Computed properties of W3VC4 (P-6m2)

W3VC4 was modelled from W3MoC4 (P-6m2; itself made from WC by substitution) by replacing Mo by V.

How was it computed?
r2SCAN: meta-GGA DFT (our DFT code), gave the structure
PBEsol: plane-wave DFT (our DFT code), relaxed for itself

Computing times, on virtual CPUs of a shared AMD EPYC server
Method | k-points | One run
r2SCAN (our DFT code) | 16×16×4 | 64 s on 1 CPU
PBEsol (our DFT code) | 16×16×4 | 43 s on 1 CPU
mBEEF (VASP) | 16×16×4 | not given
HSE06 (our DFT code) | 13×13×3 | 49 s on 4 CPUs
HISS (our DFT code) | 13×13×3 | 45 s on 4 CPUs
One run is the wall time to compute the 8-atom cell from scratch, at fixed geometry with those k-points, plus any analysis of its bands, orbitals and charges, which differs between methods.

The formation energy's elemental references include diamond-cubic C. The resistivity is only the part that phonons cause in a perfect, ordered crystal, by the Boltzmann equation with harmonic phonons and no thermal expansion. In tests, half of 74 compounds measured 1.1 to 2 times r2SCAN's value, or 1.2 to 2.1 times PBEsol's, in part from their defects. A quarter measured more, carbides often several times as much, and a few about a third less than was computed. Spin-orbit coupling is left out, and can matter with W: in tests with Ta, W, Re, Ir and Pt, leaving it out put the resistivity 4 to 36% low. The mean over directions is the inverse of the mean conductivity, and is near a polycrystal's value.

Where are the atoms?
The crystal is hexagonal (P-6m2). Its primitive cell in JSON:
{"lattice_angstrom": [[2.8992, 0.0, 0.0], [-1.4496, 2.5108, 0.0], [0.0, 0.0, 11.15]], "species": ["C", "C", "C", "C", "V", "W", "W", "W"], "fractional": [[0.3333, 0.6667, 0.3733], [0.3333, 0.6667, 0.6267], [0.3333, 0.6667, 0.8794], [0.3333, 0.6667, 0.1206], [0.0, 0.0, 0.0], [0.0, 0.0, 0.2447], [0.0, 0.0, 0.5], [0.0, 0.0, 0.7553]]}

What is known of its stability?
At 0 K, r2SCAN finds no imaginary vibration in a supercell of 400 atoms.

What does the calculation predict?
Property | r2SCAN | PBEsol
Formation energy (eV/atom) | −0.222 | −0.226
Volume per atom (Å³) | 10.15 | 10.01
Resistivity from phonons at 300 K (mean over directions), in μΩ cm | 42.9 | 30.8
Bulk modulus (GPa) | n/a | 377

It has no band gap in r2SCAN, and the states at the Fermi level are mainly V d and W d. It has none in HSE06 or HISS either.